Relaxed structures: AcTlSe2

Films of AcTlSe2 were cut with (10-10) or (11-20) faces. Each has the bulk's composition, and bare surfaces. Indices refer to the conventional cell of the ordered crystal (R-3m). The in-plane lattice was held at the bulk's, and all atoms relaxed.

AcTlSe2 (R-3m), relaxed in PBEsol:
{"group": "R-3m", "cell": {"a": 4.503, "c": 22.486}, "sites": [["Ac", "3b", 0, 0, 0.5], ["Se", "6c", 0, 0, 0.2408], ["Tl", "3a", 0, 0, 0]]}

The (10-10) surface of AcTlSe2 (R-3m), 13.0 Å film, relaxed in HSE06:
40
Lattice="4.5605 0 0 0 23.096 0 0 0 24.6993" pbc="T T F"
Se 2.28 20.207 6.168
Tl 2.28 14.856 6.7
Se 2.28 9.273 6.976
Ac 2.28 6.115 7.063
Se 0 4.209 7.172
Ac 0 18.811 7.488
Se 0 13.267 7.954
Tl 2.28 22.329 8.155
Tl 0 8.148 8.516
Se 2.28 17.179 8.977
Ac 2.28 11.458 9.102
Se 0 20.649 9.831
Se 2.28 6.012 9.979
Ac 0 4.036 10.37
Tl 0 15.22 10.508
Se 0 9.955 10.656
Ac 2.28 19.123 11.44
Se 2.28 2.253 11.473
Se 2.28 13.099 11.806
Tl 0 0.07 12.204
Tl 2.28 7.628 12.495
Se 0 17.696 12.893
Se 0 5.445 13.226
Ac 0 11.671 13.259
Se 2.28 20.84 14.044
Tl 2.28 15.575 14.191
Ac 2.28 3.663 14.33
Se 0 1.687 14.72
Se 2.28 10.145 14.868
Ac 0 19.337 15.597
Se 0 13.616 15.722
Tl 2.28 22.647 16.183
Tl 0 8.466 16.544
Se 2.28 17.528 16.745
Ac 2.28 11.984 17.211
Se 2.28 3.489 17.528
Ac 0 1.584 17.636
Se 0 21.522 17.723
Tl 0 15.939 17.999
Se 0 10.588 18.531

The (10-10) surface of AcTlSe2 (R-3m), 13.0 Å film, relaxed in PBEsol:
40
Lattice="4.5027 0 0 0 22.4867 0 0 0 24.6993" pbc="T T F"
Se 2.251 19.514 6.242
Se 2.251 8.994 6.928
Tl 2.251 14.612 6.888
Ac 2.251 5.838 7.047
Se 0 3.93 7.235
Ac 0 18.171 7.604
Se 0 13 8.047
Tl 2.251 21.689 8.155
Tl 0 7.849 8.434
Ac 2.251 11.131 9.072
Se 2.251 16.683 9.236
Se 0 20.168 9.805
Se 2.251 5.81 9.95
Ac 0 3.838 10.375
Se 0 9.595 10.59
Tl 0 14.81 10.691
Ac 2.251 18.755 11.497
Se 2.251 2.115 11.563
Se 2.251 12.671 11.782
Tl 0 0.004 12.324
Tl 2.251 7.492 12.376
Se 0 17.312 12.917
Se 0 5.381 13.137
Ac 0 11.227 13.202
Tl 2.251 15.172 14.008
Se 2.251 20.387 14.109
Ac 2.251 3.657 14.324
Se 0 1.686 14.75
Se 2.251 9.814 14.894
Se 0 13.3 15.464
Ac 0 18.851 15.628
Tl 2.251 22.134 16.265
Tl 0 8.294 16.544
Se 2.251 16.982 16.653
Ac 2.251 11.811 17.095
Se 2.251 3.566 17.464
Ac 0 1.657 17.652
Tl 0 15.371 17.811
Se 0 20.989 17.771
Se 0 10.468 18.457

The (10-10) surface of AcTlSe2 (R-3m), 13.0 Å film, relaxed in r2SCAN:
40
Lattice="4.5677 0 0 0 22.9761 0 0 0 24.6993" pbc="T T F"
Se 2.284 20.087 6.185
Tl 2.284 14.848 6.736
Se 2.284 9.222 6.918
Ac 2.284 6.046 7.018
Se 0 4.131 7.158
Ac 0 18.681 7.497
Se 0 13.239 7.953
Tl 2.284 22.225 8.174
Tl 0 8.079 8.461
Se 2.284 17.077 9.039
Ac 2.284 11.398 9.061
Se 0 20.563 9.824
Se 2.284 5.968 9.946
Ac 0 3.986 10.359
Se 0 9.872 10.617
Tl 0 15.145 10.562
Se 2.284 2.212 11.489
Ac 2.284 19.063 11.462
Se 2.284 13.01 11.788
Tl 0 0.042 12.255
Tl 2.284 7.617 12.445
Se 0 17.625 12.912
Se 0 5.446 13.21
Ac 0 11.572 13.237
Tl 2.284 15.49 14.138
Se 2.284 20.763 14.082
Ac 2.284 3.672 14.34
Se 0 1.691 14.754
Se 2.284 10.072 14.875
Ac 0 19.237 15.638
Se 0 13.558 15.66
Tl 2.284 22.555 16.238
Tl 0 8.41 16.525
Se 2.284 17.396 16.746
Ac 2.284 11.954 17.202
Se 2.284 3.527 17.541
Ac 0 1.612 17.681
Se 0 21.413 17.782
Tl 0 15.787 17.964
Se 0 10.548 18.514

The (11-20) surface of AcTlSe2 (R-3m), 13.5 Å film, relaxed in HSE06:
24
Lattice="8.1364 0.0347 0 -2.588 7.463 0 0 0 24.2576" pbc="T T F"
Se 1.667 1.806 6.523
Se 3.882 5.692 6.523
Ac 4.068 0.017 6.63
Tl -1.294 3.732 6.638
Tl 0 0 8.532
Ac 2.774 3.749 8.578
Se 5.264 1.831 8.655
Se 0.284 5.667 8.655
Ac 4.068 0.017 11.043
Se 1.65 1.979 11.007
Se 3.899 5.518 11.007
Tl -1.294 3.732 11.168
Tl 0 0 13.09
Ac 2.774 3.749 13.215
Se 5.193 1.787 13.25
Se 0.356 5.711 13.25
Se 1.578 1.935 15.603
Se 3.97 5.562 15.603
Ac 4.068 0.017 15.68
Tl -1.294 3.732 15.726
Tl 0 0 17.62
Ac 2.774 3.749 17.628
Se 5.176 1.961 17.735
Se 0.373 5.537 17.735

The (11-20) surface of AcTlSe2 (R-3m), 13.5 Å film, relaxed in PBEsol:
24
Lattice="7.9336 -0.0003 0 -2.5552 7.3685 0 0 0 24.2576" pbc="T T F"
Se 1.577 1.771 6.602
Se 3.802 5.597 6.602
Ac 3.967 0 6.664
Tl -1.278 3.684 6.714
Tl 0 0 8.631
Ac 2.689 3.684 8.635
Se 5.157 1.779 8.7
Se 0.222 5.589 8.7
Ac 3.967 0 11.046
Se 1.562 1.932 11.024
Se 3.817 5.437 11.024
Tl -1.278 3.684 11.15
Tl 0 0 13.108
Se 5.094 1.752 13.233
Ac 2.689 3.684 13.212
Se 0.284 5.616 13.233
Ac 3.967 0 15.623
Se 1.499 1.905 15.557
Tl -1.278 3.684 15.627
Se 3.879 5.463 15.557
Tl 0 0 17.543
Ac 2.689 3.684 17.593
Se 5.079 1.913 17.655
Se 0.299 5.455 17.655

The (11-20) surface of AcTlSe2 (R-3m), 13.5 Å film, relaxed in r2SCAN:
24
Lattice="8.1 0.0177 0 -2.5921 7.4748 0 0 0 24.2576" pbc="T T F"
Se 1.64 1.8 6.522
Se 3.868 5.692 6.522
Ac 4.05 0.009 6.603
Tl -1.296 3.737 6.643
Tl 0 0 8.559
Se 5.249 1.822 8.649
Ac 2.754 3.746 8.575
Se 0.259 5.67 8.649
Ac 4.05 0.009 11.035
Se 1.625 1.974 11.008
Se 3.883 5.518 11.008
Tl -1.296 3.737 11.155
Tl 0 0 13.103
Se 5.179 1.781 13.25
Ac 2.754 3.746 13.222
Se 0.329 5.711 13.25
Se 1.555 1.933 15.609
Se 3.952 5.56 15.609
Ac 4.05 0.009 15.683
Tl -1.296 3.737 15.699
Tl 0 0 17.614
Se 5.164 1.955 17.736
Ac 2.754 3.746 17.655
Se 0.344 5.538 17.736
